Relaxed structures: Fe3Al2Si3

The amount of Sn in Fe3Al2Si3 was varied, by putting it in place of one Si atom (11-fold site) in cells of 64, 32 and 16 atoms. In each cell the atoms and the lattice relaxed.

Sn substituting for Si (11-fold site) in Fe3Al2Si3 (P-1), 4.17% Sn, relaxed in HSE06:
64
Lattice="-3.2507 4.2076 6.8067 -9.1076 -0.0664 0.0806 3.6292 -8.0747 6.8007" pbc="T T T"
Si -5.587 -0.117 0.816
Si -1.107 -0.078 0.793
Fe -3.407 -0.317 1.617
Fe -7.989 -0.362 1.724
Fe -1.036 0.961 2.826
Fe -5.589 0.938 2.852
Si -2.186 -1.204 3.205
Si -6.74 -1.242 3.258
Si -9.018 -0.815 3.736
Si -4.457 -0.775 3.677
Fe -1.071 -2.942 4.023
Fe -5.611 -2.97 4.052
Si 1.211 -3.779 4.433
Si -3.336 -3.817 4.482
Si -9.047 2.307 4.494
Si -4.509 2.317 4.451
Al -5.556 -5.395 5.028
Al -0.983 -5.392 4.969
Al -6.712 0.742 5.009
Al -2.157 0.778 4.982
Fe -7.792 -1.712 5.299
Fe -3.236 -1.68 5.253
Si -5.576 -1.899 6.085
Si -1.014 -1.863 6.057
Al 1.469 -5.972 6.435
Al -3.027 -5.935 6.524
Fe -6.767 -3.827 6.479
Fe -2.204 -3.789 6.454
Al -8.801 0.119 6.488
Al -4.253 0.123 6.482
Fe -7.93 2.324 6.475
Fe -3.428 2.289 6.454
Fe -0.793 -6.243 7.211
Al -4.495 -4.056 7.221
Al 0.068 -4.035 7.169
Fe -6.534 -0.129 7.241
Fe -1.968 -0.101 7.204
Al -5.662 2.071 7.2
Fe -5.396 -6.234 7.302
Al -10.193 1.992 7.384
Si -7.725 -2.057 7.631
Si -3.158 -2.026 7.59
Fe -5.491 -2.241 8.42
Fe -0.944 -2.218 8.396
Al -6.581 -4.696 8.696
Al -1.996 -4.661 8.694
Al -7.718 1.447 8.715
Al -3.225 1.481 8.681
Si -4.233 -6.277 9.232
Si 0.316 -6.255 9.162
Si -5.403 -0.116 9.213
Si -9.946 -0.153 9.256
Fe -3.112 -0.956 9.624
Fe -7.675 -1.005 9.68
Si -4.244 -3.156 9.976
Si 0.291 -3.123 9.958
Si -1.984 -2.672 10.443
Si -6.496 -2.705 10.45
Fe -7.727 -4.981 10.742
Fe -3.145 -4.893 10.824
Fe -5.219 -3.587 12.025
Fe -0.848 -3.615 12.025
Sn -7.571 -3.863 12.86
Si -3.079 -3.824 12.875

Sn substituting for Si (11-fold site) in Fe3Al2Si3 (P-1), 4.17% Sn, relaxed in PBEsol:
64
Lattice="-3.2728 4.2331 6.8509 -9.17 -0.0566 0.0746 3.6675 -8.0855 6.8279" pbc="T T T"
Si -5.636 -0.109 0.83
Si -1.117 -0.078 0.811
Fe -3.436 -0.308 1.622
Fe -8.047 -0.343 1.722
Fe -5.624 0.962 2.879
Fe -1.035 0.983 2.859
Si -2.196 -1.176 3.228
Si -6.782 -1.209 3.277
Si -9.079 -0.823 3.743
Si -4.487 -0.789 3.686
Fe -1.078 -2.952 4.029
Fe -5.649 -2.974 4.052
Si -3.371 -3.826 4.503
Si 1.207 -3.791 4.456
Si -9.128 2.327 4.521
Si -4.555 2.326 4.482
Al -5.597 -5.402 5.036
Al -0.995 -5.397 4.979
Al -6.769 0.758 5.025
Al -2.182 0.788 5.004
Fe -7.835 -1.705 5.323
Fe -3.25 -1.677 5.279
Si -5.604 -1.886 6.096
Si -1.01 -1.854 6.073
Al 1.492 -5.979 6.474
Fe -6.811 -3.81 6.503
Fe -2.215 -3.775 6.484
Al -8.858 0.136 6.529
Al -4.277 0.133 6.531
Fe -3.453 2.316 6.498
Fe -7.993 2.358 6.512
Al -3.037 -5.942 6.565
Fe -0.781 -6.254 7.24
Al -4.517 -4.042 7.233
Al 0.078 -4.028 7.193
Fe -1.97 -0.094 7.244
Al -5.701 2.099 7.23
Fe -5.411 -6.239 7.329
Fe -6.569 -0.116 7.275
Al -10.258 2.023 7.417
Si -3.175 -2.015 7.644
Si -7.774 -2.039 7.681
Fe -0.944 -2.202 8.439
Fe -5.523 -2.218 8.455
Al -6.6 -4.681 8.735
Al -1.985 -4.652 8.743
Al -3.231 1.506 8.742
Al -7.758 1.478 8.769
Si 0.347 -6.248 9.196
Si -4.229 -6.258 9.271
Si -9.991 -0.117 9.3
Si -5.417 -0.084 9.261
Fe -7.715 -0.97 9.742
Fe -3.122 -0.926 9.688
Si -4.259 -3.117 10.029
Si 0.305 -3.094 10.021
Si -6.535 -2.715 10.488
Si -1.991 -2.679 10.491
Fe -7.765 -4.976 10.774
Fe -3.156 -4.889 10.863
Fe -5.233 -3.571 12.085
Fe -0.836 -3.607 12.09
Sn -7.608 -3.844 12.902
Si -3.082 -3.806 12.929

Sn substituting for Si (11-fold site) in Fe3Al2Si3 (P-1), 4.17% Sn, relaxed in r2SCAN:
64
Lattice="-3.2752 4.2352 6.8588 -9.1746 -0.0568 0.0758 3.6683 -8.0902 6.8354" pbc="T T T"
Si -5.635 -0.112 0.821
Si -1.12 -0.08 0.804
Fe -3.435 -0.307 1.626
Fe -8.05 -0.345 1.728
Fe -5.625 0.956 2.879
Fe -1.035 0.977 2.86
Si -2.199 -1.155 3.248
Si -6.786 -1.191 3.295
Si -9.085 -0.845 3.734
Si -4.49 -0.81 3.676
Fe -1.081 -2.947 4.037
Fe -5.653 -2.969 4.06
Si -3.364 -3.831 4.505
Si 1.217 -3.798 4.458
Si -9.12 2.323 4.524
Si -4.549 2.324 4.484
Al -5.592 -5.398 5.05
Al -0.988 -5.395 4.993
Al -6.762 0.763 5.04
Al -2.174 0.796 5.02
Fe -7.841 -1.705 5.328
Fe -3.254 -1.678 5.284
Si -5.609 -1.884 6.113
Si -1.013 -1.853 6.09
Al 1.49 -5.984 6.479
Fe -6.812 -3.815 6.509
Fe -2.214 -3.781 6.489
Al -8.865 0.136 6.535
Al -4.281 0.132 6.541
Fe -3.453 2.314 6.503
Fe -7.993 2.356 6.518
Al -3.04 -5.945 6.574
Al -4.519 -4.044 7.243
Al 0.079 -4.028 7.198
Al -5.703 2.101 7.237
Fe -0.784 -6.254 7.251
Fe -5.419 -6.241 7.339
Fe -6.576 -0.114 7.286
Fe -1.975 -0.091 7.255
Al -10.261 2.022 7.438
Si -3.177 -2.02 7.643
Si -7.778 -2.044 7.68
Fe -0.944 -2.204 8.45
Fe -5.526 -2.22 8.467
Al -6.614 -4.691 8.737
Al -1.996 -4.66 8.744
Al -3.245 1.5 8.744
Al -7.77 1.472 8.771
Si 0.337 -6.245 9.212
Si -4.241 -6.259 9.283
Si -10.006 -0.115 9.315
Si -5.431 -0.082 9.275
Fe -3.123 -0.933 9.696
Fe -7.718 -0.979 9.751
Si 0.302 -3.075 10.046
Si -4.264 -3.097 10.057
Si -6.542 -2.743 10.485
Si -1.993 -2.702 10.487
Fe -7.772 -4.969 10.789
Fe -3.16 -4.885 10.878
Fe -5.239 -3.574 12.1
Fe -0.84 -3.609 12.101
Sn -7.613 -3.846 12.925
Si -3.086 -3.806 12.953

Sn substituting for Si (11-fold site) in Fe3Al2Si3 (P-1), 8.33% Sn, relaxed in HSE06:
32
Lattice="-3.4203 -6.2203 0.0604 2.4699 -1.9191 6.8132 -5.7377 6.1376 0.0294" pbc="T T T"
Al -2.434 -2.127 0.404
Fe -4.448 1.823 0.424
Fe -3.343 -4.309 0.48
Al -6.983 -2.232 0.595
Si -5.62 -0.128 0.822
Si -1.11 -0.067 0.792
Fe -3.422 -0.311 1.613
Fe -8.034 -0.366 1.734
Al -4.507 -2.773 1.893
Al -5.706 3.402 1.922
Si -2.182 -4.35 2.425
Si -3.335 1.814 2.383
Fe -1.035 0.974 2.829
Fe -5.625 0.929 2.873
Si -2.174 -1.2 3.192
Si -6.774 -1.248 3.271
Si -4.438 -0.768 3.645
Si 0.092 -0.74 3.65
Fe -5.687 -3.062 3.941
Fe -1.084 -2.96 4.03
Si -3.362 -3.83 4.492
Si -4.532 2.324 4.477
Al -1.02 -5.372 5.017
Al -2.157 0.781 4.998
Fe 1.233 -1.674 5.235
Fe -3.163 -1.65 5.231
Sn -5.526 -1.929 6.062
Si -1.015 -1.876 6.078
Al 0.297 0.194 6.427
Fe -2.245 -3.807 6.476
Al -4.228 0.196 6.544
Fe -3.444 2.314 6.494

Sn substituting for Si (11-fold site) in Fe3Al2Si3 (P-1), 8.33% Sn, relaxed in PBEsol:
32
Lattice="-3.4366 -6.2298 0.0468 2.4931 -1.913 6.8515 -5.7844 6.1578 0.0382" pbc="T T T"
Al -2.448 -2.122 0.385
Fe -4.475 1.823 0.427
Fe -3.35 -4.321 0.47
Al -7.025 -2.226 0.586
Si -5.668 -0.119 0.838
Si -1.118 -0.065 0.81
Fe -3.451 -0.301 1.616
Fe -8.089 -0.346 1.735
Al -4.52 -2.765 1.897
Al -5.735 3.421 1.947
Si -2.17 -4.338 2.43
Si -3.343 1.832 2.392
Fe -5.661 0.953 2.905
Fe -1.033 0.998 2.863
Si -2.185 -1.169 3.212
Si -6.818 -1.216 3.295
Si -4.471 -0.791 3.65
Si 0.093 -0.756 3.663
Fe -5.717 -3.06 3.937
Fe -1.09 -2.965 4.035
Si -3.401 -3.83 4.515
Si -4.58 2.331 4.511
Al -1.032 -5.38 5.027
Al -2.186 0.791 5.021
Fe 1.251 -1.674 5.265
Fe -3.171 -1.642 5.259
Sn -5.556 -1.919 6.072
Si -1.012 -1.865 6.098
Fe -2.262 -3.791 6.505
Al 0.302 0.204 6.473
Fe -3.469 2.343 6.542
Al -4.255 0.204 6.599

Sn substituting for Si (11-fold site) in Fe3Al2Si3 (P-1), 8.33% Sn, relaxed in r2SCAN:
32
Lattice="-3.4378 -6.2372 0.0499 2.4917 -1.9175 6.8582 -5.7877 6.1657 0.0387" pbc="T T T"
Al -2.448 -2.125 0.393
Fe -4.479 1.831 0.431
Fe -3.355 -4.324 0.474
Al -7.025 -2.231 0.612
Si -5.666 -0.12 0.828
Si -1.123 -0.065 0.801
Fe -3.45 -0.3 1.623
Fe -8.095 -0.348 1.744
Al -4.532 -2.782 1.892
Al -5.755 3.415 1.939
Si -2.179 -4.343 2.435
Si -3.356 1.839 2.402
Fe -5.66 0.947 2.906
Fe -1.035 0.99 2.864
Si -2.19 -1.145 3.238
Si -6.825 -1.196 3.317
Si -4.481 -0.823 3.638
Si 0.09 -0.784 3.649
Fe -5.719 -3.051 3.945
Fe -1.092 -2.96 4.043
Si -3.389 -3.841 4.516
Si -4.577 2.332 4.514
Al -1.021 -5.378 5.043
Al -2.177 0.803 5.038
Fe 1.248 -1.677 5.266
Fe -3.177 -1.646 5.265
Sn -5.56 -1.923 6.092
Si -1.016 -1.867 6.118
Fe -2.26 -3.801 6.513
Al 0.297 0.206 6.468
Fe -3.472 2.341 6.546
Al -4.259 0.206 6.599

Sn substituting for Si (11-fold site) in Fe3Al2Si3 (P-1), 16.7% Sn, relaxed in HSE06:
16
Lattice="4.6375 0.0595 -0.0566 -1.1499 6.2178 -0.026 -2.16 -1.9971 6.9338" pbc="T T T"
Fe 0.087 1.923 0.419
Al 1.031 4.061 0.521
Si 3.556 -0.014 0.751
Fe 1.144 -0.277 1.647
Al -1.133 3.441 1.866
Si 1.241 1.864 2.364
Fe -1.06 0.957 2.861
Si 1.277 5.076 3.178
Si 0.127 -0.739 3.63
Fe 2.33 3.215 3.864
Si 0.054 2.384 4.459
Al 2.448 0.866 5.009
Fe 0.186 4.572 5.186
Sn -2.12 4.286 6.066
Al 0.328 0.246 6.486
Fe 1.124 2.381 6.504

Sn substituting for Si (11-fold site) in Fe3Al2Si3 (P-1), 16.7% Sn, relaxed in PBEsol:
16
Lattice="4.6673 0.057 -0.0537 -1.1605 6.2264 -0.0143 -2.1683 -1.9845 6.9717" pbc="T T T"
Fe 0.097 1.917 0.424
Al 1.041 4.07 0.53
Si 3.571 -0.012 0.771
Fe 1.146 -0.269 1.651
Al -1.128 3.451 1.885
Si 1.268 1.879 2.38
Fe -1.06 0.981 2.9
Si 1.282 5.116 3.218
Si 0.122 -0.772 3.638
Fe 2.349 3.225 3.877
Si 0.033 2.394 4.498
Al 2.45 0.872 5.037
Fe 0.203 4.589 5.233
Sn -2.126 4.297 6.096
Al 0.332 0.249 6.538
Fe 1.126 2.405 6.555

Sn substituting for Si (11-fold site) in Fe3Al2Si3 (P-1), 16.7% Sn, relaxed in r2SCAN:
16
Lattice="4.6718 0.0557 -0.0567 -1.1635 6.2369 -0.016 -2.1741 -1.9898 6.9828" pbc="T T T"
Fe 0.092 1.924 0.425
Al 1.044 4.072 0.551
Si 3.575 -0.014 0.759
Fe 1.147 -0.27 1.658
Al -1.145 3.439 1.873
Si 1.257 1.884 2.386
Fe -1.059 0.973 2.902
Si 1.273 5.149 3.241
Si 0.112 -0.811 3.622
Fe 2.351 3.243 3.879
Si 0.046 2.392 4.497
Al 2.467 0.886 5.054
Fe 0.193 4.592 5.233
Sn -2.133 4.304 6.115
Al 0.329 0.255 6.525
Fe 1.126 2.403 6.559
